Relaxed structures: Bi2Te2S

In Bi2Te2S, a fraction x of the Bi atoms was replaced by Sb. Every composition used one cell of 10 atoms with 4 of these sites, and the atoms and the lattice relaxed.

Bi2Te2S (C2/m), relaxed in LDA (VASP):
{"group": "C2/m", "cell": {"a": 7.319, "b": 4.225, "c": 9.97, "beta": 104.12}, "sites": [["Bi", "4i", 0.1087, 0.5, 0.8258], ["S", "2a", 0, 0, 0], ["Te", "4i", 0.2141, 0, 0.6412]]}

Bi3SbTe4S2 (Pm), relaxed in rVV10 (our DFT code):
{"group": "Pm", "cell": {"a": 7.478, "b": 4.313, "c": 10.352, "beta": 103.9}, "sites": [["Bi", "1a", 0.3914, 0, 0.1748], ["Bi", "1a", 0.6108, 0, 0.8289], ["Bi", "1b", 0.8909, 0.5, 0.1714], ["S", "1a", 0.9985, 0, 0.9969], ["S", "1b", 0.5016, 0.5, 0.9995], ["Sb", "1b", 0.1044, 0.5, 0.8225], ["Te", "1a", 0.2105, 0, 0.6503], ["Te", "1a", 0.7843, 0, 0.3525], ["Te", "1b", 0.2851, 0.5, 0.3552], ["Te", "1b", 0.7225, 0.5, 0.648]]}

Bi3SbTe4S2 (Pm), relaxed in LDA (VASP):
{"group": "Pm", "cell": {"a": 7.278, "b": 4.198, "c": 9.941, "beta": 104.1}, "sites": [["Bi", "1a", 0.3908, 0, 0.1746], ["Bi", "1a", 0.6099, 0, 0.8274], ["Bi", "1b", 0.891, 0.5, 0.1707], ["S", "1a", 0.0013, 0, 0.9959], ["S", "1b", 0.4973, 0.5, 0.9986], ["Sb", "1b", 0.1069, 0.5, 0.8254], ["Te", "1a", 0.2082, 0, 0.6461], ["Te", "1a", 0.7867, 0, 0.3574], ["Te", "1b", 0.2858, 0.5, 0.3611], ["Te", "1b", 0.7221, 0.5, 0.6428]]}

Bi3SbTe4S2 (Pm), relaxed in HSE06+D3(BJ) (VASP):
{"group": "Pm", "cell": {"a": 7.216, "b": 4.162, "c": 9.951, "beta": 104.0}, "sites": [["Bi", "1a", 0.3912, 0, 0.1758], ["Bi", "1a", 0.6101, 0, 0.8272], ["Bi", "1b", 0.8914, 0.5, 0.1716], ["S", "1a", 0.0001, 0, 0.9956], ["S", "1b", 0.4991, 0.5, 0.9989], ["Sb", "1b", 0.1051, 0.5, 0.8231], ["Te", "1a", 0.208, 0, 0.647], ["Te", "1a", 0.7864, 0, 0.3564], ["Te", "1b", 0.2863, 0.5, 0.3605], ["Te", "1b", 0.7222, 0.5, 0.6438]]}

BiSbTe2S (P2/m), relaxed in HSE06+D3(BJ) (VASP):
{"group": "P2/m", "cell": {"a": 7.177, "b": 4.134, "c": 9.916, "beta": 104.04}, "sites": [["Bi", "2n", 0.1109, 0.5, 0.8267], ["S", "1a", 0, 0, 0], ["S", "1e", 0.5, 0.5, 0], ["Sb", "2m", 0.3936, 0, 0.1727], ["Te", "2m", 0.2222, 0, 0.6414], ["Te", "2n", 0.2922, 0.5, 0.3514]]}

BiSb3Te4S2 (Pm), relaxed in rVV10 (our DFT code):
{"group": "Pm", "cell": {"a": 7.395, "b": 4.265, "c": 10.286, "beta": 103.84}, "sites": [["Bi", "1b", 0.1113, 0.5, 0.8315], ["S", "1a", 0.0032, 0, 0.0042], ["S", "1b", 0.5001, 0.5, 0.001], ["Sb", "1a", 0.3899, 0, 0.1699], ["Sb", "1a", 0.6052, 0, 0.825], ["Sb", "1b", 0.8919, 0.5, 0.1748], ["Te", "1a", 0.222, 0, 0.6471], ["Te", "1a", 0.7833, 0, 0.35], ["Te", "1b", 0.2828, 0.5, 0.3472], ["Te", "1b", 0.7103, 0.5, 0.6494]]}

BiSb3Te4S2 (Pm), relaxed in LDA (VASP):
{"group": "Pm", "cell": {"a": 7.19, "b": 4.145, "c": 9.871, "beta": 104.05}, "sites": [["Bi", "1b", 0.1107, 0.5, 0.8304], ["S", "1a", 0.9979, 0, 0.0043], ["S", "1b", 0.5042, 0.5, 0.0017], ["Sb", "1a", 0.3908, 0, 0.1693], ["Sb", "1a", 0.6081, 0, 0.8288], ["Sb", "1b", 0.8906, 0.5, 0.1731], ["Te", "1a", 0.2213, 0, 0.6417], ["Te", "1a", 0.7836, 0, 0.3545], ["Te", "1b", 0.285, 0.5, 0.351], ["Te", "1b", 0.7078, 0.5, 0.6453]]}

BiSb3Te4S2 (Pm), relaxed in HSE06+D3(BJ) (VASP):
{"group": "Pm", "cell": {"a": 7.122, "b": 4.107, "c": 9.866, "beta": 103.95}, "sites": [["Bi", "1b", 0.111, 0.5, 0.8305], ["S", "1a", 0.9996, 0, 0.0048], ["S", "1b", 0.5033, 0.5, 0.0015], ["Sb", "1a", 0.3907, 0, 0.1699], ["Sb", "1a", 0.6067, 0, 0.827], ["Sb", "1b", 0.8909, 0.5, 0.1743], ["Te", "1a", 0.2215, 0, 0.6424], ["Te", "1a", 0.7839, 0, 0.3538], ["Te", "1b", 0.2845, 0.5, 0.35], ["Te", "1b", 0.7079, 0.5, 0.6458]]}

Sb2Te2S (C2/m), relaxed in LDA (VASP):
{"group": "C2/m", "cell": {"a": 7.143, "b": 4.119, "c": 9.836, "beta": 104.02}, "sites": [["S", "2a", 0, 0, 0], ["Sb", "4i", 0.1097, 0.5, 0.8305], ["Te", "4i", 0.2154, 0, 0.6468]]}

Sb2Te2S (C2/m), relaxed in HSE06+D3(BJ) (VASP):
{"group": "C2/m", "cell": {"a": 7.069, "b": 4.081, "c": 9.818, "beta": 103.9}, "sites": [["S", "2a", 0, 0, 0], ["Sb", "4i", 0.1098, 0.5, 0.8298], ["Te", "4i", 0.2158, 0, 0.6476]]}
